Relaxed structures: InBiPBr

A second layer was laid on a sheet of InBiPBr, in different stackings. The atoms and the in-plane lattice relaxed, and the threefold axis kept the layers from sliding.

A sheet of InBiPBr, relaxed in PBE+D3(BJ) (GPAW):
4
Lattice="4.006 0 0 -2.003 3.4693 0 0 0 17.9328" pbc="T T F"
Bi 0 2.313 6.511
P 0 0 7.985
In 2.003 1.156 9.756
Br 0 2.313 11.516

A sheet of InBiPBr, two layers, parallel, Bi over Br, relaxed in PBE+D3(BJ) (GPAW):
8
Lattice="3.9901 0 0 -1.9951 3.4556 0 0 0 26.4639" pbc="T T F"
Bi 0 2.304 6.353
P 0 0 7.839
In 1.995 1.152 9.629
Br 0 2.304 11.461
Bi 0 2.304 15.054
P 0 0 16.548
In 1.995 1.152 18.331
Br 0 2.304 20.102

A sheet of InBiPBr, two layers, turned 180°, Bi over Br, relaxed in PBE+D3(BJ) (GPAW):
8
Lattice="3.9903 0 0 -1.9952 3.4557 0 0 0 26.4639" pbc="T T F"
Bi 0 2.304 6.355
P 0 0 7.841
In 1.995 1.152 9.63
Br 0 2.304 11.463
Bi 0 2.304 15.053
P 1.995 1.152 16.549
In 0 0 18.328
Br 0 2.304 20.098

A sheet of InBiPBr, two layers, turned 180°, Bi over In, relaxed in PBE+D3(BJ) (GPAW):
8
Lattice="3.9973 0 0 -1.9986 3.4617 0 0 0 25.7639" pbc="T T F"
Bi 0 2.308 6.34
P 0 0 7.824
In 1.999 1.154 9.615
Br 0 2.308 11.504
Bi 1.999 1.154 14.353
P 0 0 15.838
In 0 2.308 17.638
Br 1.999 1.154 19.405

A sheet of InBiPBr, two layers, turned 180°, Bi over P, relaxed in PBE+D3(BJ) (GPAW):
8
Lattice="3.9879 0 0 -1.994 3.4537 0 0 0 25.7639" pbc="T T F"
Bi 0 2.302 6.329
P 0 0 7.825
In 1.994 1.151 9.61
Br 0 2.302 11.493
Bi 0 0 14.358
P 0 2.302 15.86
In 1.994 1.151 17.634
Br 0 0 19.408
